Computed properties of CeYCu4In2 (P4/mmm)

CeYCu4In2 was derived from CeAg2In (Fm-3m) by replacing 50% of the Ce by Y in an ordered pattern, then replacing Ag by Cu.

PBEsol: plane-wave DFT (VASP), gave the structure
MACE-MPA-0: machine-learned potential, relaxed for itself

Computing times, on virtual CPUs of a shared Intel Xeon server
Method | k-points | One run
PBEsol (VASP) | 8×8×6 | 4.2 min on 16 CPUs
MACE-MPA-0 | n/a | under 1 s on 1 CPU
One run is the wall time to compute the 8-atom cell from scratch, at fixed geometry with those k-points, plus any analysis of its bands, orbitals and charges, which differs between methods.

In a related crystal, the spin moment per atom and density of states at E_F still moved on a denser k-mesh. The density of states is a broadened average over interpolated bands, and can be 20% or more from the value at the Fermi level itself. The spins were started parallel, and another order may lie lower.

Property | PBEsol | MACE-MPA-0
Formation energy (eV/atom) | −0.281 | −0.288
Spin moment per atom (μB) | 0.04 | n/a
Volume per atom (Å³) | 17.91 | 19.12
Bulk modulus (GPa) | n/a | 86
Density of states at E_F (states/eV per atom) | 0.96 | n/a

It has no band gap in PBEsol, and the states at the Fermi level are mainly Ce f.

At 0 K, MACE-MPA-0 finds no imaginary vibration in a supercell of 64 atoms.

data_CeYCu4In2
_symmetry_space_group_name_H-M 'P4/mmm'
_symmetry_Int_Tables_number 123
_cell_length_a 4.663
_cell_length_b 4.663
_cell_length_c 6.588
_cell_angle_alpha 90
_cell_angle_beta 90
_cell_angle_gamma 90
loop_
_atom_site_label
_atom_site_fract_x
_atom_site_fract_y
_atom_site_fract_z
Cu1 0 0.5 0.2509
In1 0 0 0.5
In2 0.5 0.5 0
Ce1 0 0 0
Y1 0.5 0.5 0.5